Monoclinic AsSeI from first principles

AsSeI was derived from AsSBr (P-1) by replacing Br by I, then replacing S by Se.

How was it computed?
Structure relaxed by rVV10 in our DFT code. Also run on that structure: the hybrid DD-r2SCANH (VASP). Relaxed separately: the machine-learned potential MACE-MPA-0+D3(BJ).

Computing times, on virtual CPUs of a shared AMD EPYC server
Method | k-points | One run
rVV10 (our DFT code) | 7×4×4 | 44 s on 1 CPU
DD-r2SCANH (VASP) | 4×2×2 | not given
MACE-MPA-0+D3(BJ) | n/a | under 1 s on 1 CPU
One run is the wall time to compute the 6-atom cell from scratch, at fixed geometry with those k-points, plus any analysis of its bands, orbitals and charges, which differs between methods. One run of DD-r2SCANH (VASP) leaves out the run for its permittivity.

The DD-r2SCANH k-mesh misses a band edge, which was reached by a step of 0.18 eV along the rVV10 bands. Spin-orbit coupling is left out of the properties listed below, though the crystal holds I. The formation energy's elemental references include the I2 molecule. DD-r2SCANH is a dielectric-dependent global hybrid on r2SCAN, whose share of exact exchange is 1/ε∞. By the cell's electronic permittivity in r2SCAN, 1/ε∞ is 8.8%.

Where are the atoms?
data_AsSeI
_symmetry_space_group_name_H-M 'C2/m'
_symmetry_Int_Tables_number 12
_cell_length_a 13.903
_cell_length_b 3.986
_cell_length_c 6.884
_cell_angle_alpha 90
_cell_angle_beta 104.61
_cell_angle_gamma 90
loop_
_atom_site_label
_atom_site_fract_x
_atom_site_fract_y
_atom_site_fract_z
Se1 0.3603 0 0.6386
As1 0.2509 0 0.2789
I1 0.1035 0 0.8336

What is known of its stability?
At 0 K, rVV10 finds no imaginary vibration at the zone centre.

What does the calculation predict?
Method | Band gap (eV) | Formation energy (eV/atom) | Volume per atom (Å³) | Bulk modulus (GPa)
rVV10 | 0.92 | −0.355 | 30.77 | 24
DD-r2SCANH | 1.48 | n/a | n/a | n/a
MACE-MPA-0+D3(BJ) | n/a | −0.367 | 29.43 | 23

In rVV10 the gap is indirect; the valence edge is mainly Se p and I p; the conduction edge is mainly As p. r2SCAN+D3(BJ) in the program VASP has no result, as it relaxes the parent to another structure. r2SCAN+D3(BJ) in the program GPAW has no result, as it relaxes the parent to another structure. The cohesive energies that follow leave out zero-point motion and spin-orbit coupling. Auxiliary-field quantum Monte Carlo (AFQMC, in our DFT code with VASP) gives a cohesive energy of 2.49 ± 0.08 eV/atom at the rVV10 geometry, while PBEsol gives 2.84, r2SCAN gives 2.38, Hartree-Fock gives 0.32 and the RPA on Hartree-Fock's orbitals gives 1.89.